LiAgB2Si2 (P-3m1)

LiAgB2Si2 was built from LiCuB2Si2 (P-3m1; itself made from LiBC by substitution) by replacing Cu by Ag.

Structure relaxed by PBE in the program GPAW. Relaxed separately: the machine-learned potential PET-OMat-S and PBEsol (Quantum ESPRESSO).

Computing times, on virtual CPUs of a shared server
Method | k-points | One run
PBE (GPAW) | 12×12×5 | 63 s on 2 CPUs
PBEsol (Quantum ESPRESSO) | 12×12×5 | not given
TPSS (VASP) | 12×12×5 | not given
HSE06 (VASP) | 7×7×3 | not given
PET-OMat-S | n/a | under 1 s on 1 CPU
One run is the wall time to compute the 6-atom cell from scratch, at fixed geometry with those k-points, plus any analysis of its bands, orbitals and charges, which differs between methods.

A machine-learned potential finds that this structure, once disturbed, distorts and gains at least 114 meV per atom.

data_LiAgB2Si2
_symmetry_space_group_name_H-M 'P-3m1'
_symmetry_Int_Tables_number 164
_cell_length_a 3.436
_cell_length_b 3.436
_cell_length_c 8.018
_cell_angle_alpha 90
_cell_angle_beta 90
_cell_angle_gamma 120
loop_
_atom_site_label
_atom_site_fract_x
_atom_site_fract_y
_atom_site_fract_z
Li1 0 0 0.5
B1 0.3333 0.6667 0.2721
Si1 0.6667 0.3333 0.2598
Ag1 0 0 0

At 0 K, local-orbital PBE in the program SIESTA finds it unstable, with imaginary vibration at the zone centre (down to 63i cm⁻¹). In PBE it is unstable against its elements.

Property | Method and value
Formation energy (eV/atom) | PBE gives 0.149, PET-OMat-S gives 0.138, PBEsol gives 0.146
Volume per atom (Å³) | PBE gives 13.66, PET-OMat-S gives 13.68, PBEsol gives 13.12
Highest TO phonon at Γ (cm⁻¹) | PET-OMat-S gives 775

It has no band gap in PBE.